Relaxed structures: Ti2WMoTe8

A uniaxial stress strained Ti2WMoTe8 along [1-100]. Positive strain is tensile. The atoms and the rest of the lattice relaxed, so that the only stress is the imposed one.

Ti2WMoTe8 (P-6m2), -0.8% uniaxial strain along [1-100], relaxed in rev-vdW-DF2 (Quantum ESPRESSO):
{"group": "Amm2", "cell": {"a": 27.654, "b": 3.645, "c": 6.25}, "sites": [["Mo", "2b", 0.5, 0, 0.9999], ["Te", "4c", 0.0648, 0, 0.3342], ["Te", "4c", 0.1851, 0, 0.9988], ["Te", "4c", 0.3158, 0, 0.9988], ["Te", "4c", 0.4354, 0, 0.334], ["Ti", "4c", 0.2504, 0, 0.3342], ["W", "2a", 0, 0, 0.0001]]}

Ti2WMoTe8 (P-6m2), +0.8% uniaxial strain along [1-100], relaxed in rev-vdW-DF2 (Quantum ESPRESSO):
{"group": "Amm2", "cell": {"a": 27.539, "b": 3.629, "c": 6.351}, "sites": [["Mo", "2b", 0.5, 0, 0.9999], ["Te", "4c", 0.0648, 0, 0.6674], ["Te", "4c", 0.1851, 0, 0.999], ["Te", "4c", 0.3157, 0, 0.999], ["Te", "4c", 0.4354, 0, 0.6674], ["Ti", "4c", 0.2504, 0, 0.6674], ["W", "2a", 0, 0, 0.9999]]}

Ti2WMoTe8 (P-6m2), +1.6% uniaxial strain along [1-100], relaxed in rev-vdW-DF2 (Quantum ESPRESSO):
{"group": "Amm2", "cell": {"a": 27.477, "b": 3.62, "c": 6.401}, "sites": [["Mo", "2b", 0.5, 0, 0], ["Te", "4c", 0.0648, 0, 0.6679], ["Te", "4c", 0.1851, 0, 0.9981], ["Te", "4c", 0.3158, 0, 0.9981], ["Te", "4c", 0.4354, 0, 0.6683], ["Ti", "4c", 0.2504, 0, 0.6678], ["W", "2a", 0, 0, 0.9996]]}

Ti2WMoTe8 (P-6m2), +1.6% uniaxial strain along [1-100], other dimensions held, relaxed in rev-vdW-DF2 (Quantum ESPRESSO):
{"group": "Amm2", "cell": {"a": 27.577, "b": 3.637, "c": 6.401}, "sites": [["Mo", "2b", 0.5, 0, 0], ["Te", "4c", 0.0645, 0, 0.6675], ["Te", "4c", 0.1854, 0, 0.9986], ["Te", "4c", 0.3155, 0, 0.9986], ["Te", "4c", 0.4357, 0, 0.6679], ["Ti", "4c", 0.2504, 0, 0.6676], ["W", "2a", 0, 0, 0.9996]]}
